RbLiPtF6 (P-31m)

This crystal was derived from RbLiRhF6 (P312) by replacing Rh by Pt, then rearranging the Li and Pt atoms into a pattern of space group P-31m.

r2SCAN: meta-GGA DFT (our DFT code), gave the structure
HSEsol+SOC: hybrid DFT (our DFT code), at the r2SCAN geometry
PBEsol: plane-wave DFT (our DFT code), relaxed for itself

Computing times, on virtual CPUs of a shared AMD EPYC server
Method | k-points | One run
r2SCAN (our DFT code) | 5×5×2 | 48 s on 1 CPU
r2SCAN (VASP) | 5×5×2 | not given
PBEsol (our DFT code) | 5×5×2 | 36 s on 1 CPU
rSCAN (VASP) | 5×5×2 | not given
SCAN+rVV10 (VASP) | 5×5×2 | not given
HSE06 (our DFT code) | 4×4×2 | 91 s on 2 CPUs
HSEsol+SOC (our DFT code) | 4×4×2 | 7.2 min on 6 CPUs
One run is the wall time to compute the 18-atom cell from scratch, at fixed geometry with those k-points, plus any analysis of its bands, orbitals and charges, which differs between methods. Semilocal runs correct the energies, forces and stresses of HSE06 (our DFT code) and HSEsol+SOC (our DFT code) for a coarse k-mesh, and a single run's time leaves them out.

An atom moved by 0.9 Å as the cell relaxed, so its bonds may not be those that it was built with. The cell's proportions changed by 34% as it relaxed. A machine-learned potential finds that this structure, once disturbed, distorts and gains at least 26 meV per atom. HSEsol is HSE06's screened hybrid on PBEsol in place of PBE.

The crystal is trigonal (P-31m). Its primitive cell in POSCAR format:
RbLiPtF6
1.0
5.7143 0 0
-2.8572 4.9488 0
0 0 9.5451
Li Pt F Rb
2 2 12 2
Direct
0.3333 0.6667 0.25
0.6667 0.3333 0.25
0.3333 0.6667 0.75
0.6667 0.3333 0.75
0.5021 0 0.3666
0.3565 0 0.8449
0 0.5021 0.3666
0 0.3565 0.8449
0.4979 0.4979 0.3666
0.6435 0.6435 0.8449
0 0.4979 0.1334
0 0.6435 0.6551
0.4979 0 0.1334
0.6435 0 0.6551
0.5021 0.5021 0.1334
0.3565 0.3565 0.6551
0 0 0.0744
0 0 0.4256

Band gap (eV): r2SCAN gives 0.00, HSEsol+SOC gives 0.15, PBEsol gives 0.00
Formation energy (eV/atom): r2SCAN gives −1.746, PBEsol gives −1.592
Volume per atom (Å³): r2SCAN gives 15.00, PBEsol gives 15.53

It has no band gap in r2SCAN.

At 0 K, PBEsol finds it unstable, with imaginary vibration at the zone centre (down to 187i cm⁻¹). In r2SCAN another ordering, of space group P312, lies 597 meV/atom lower.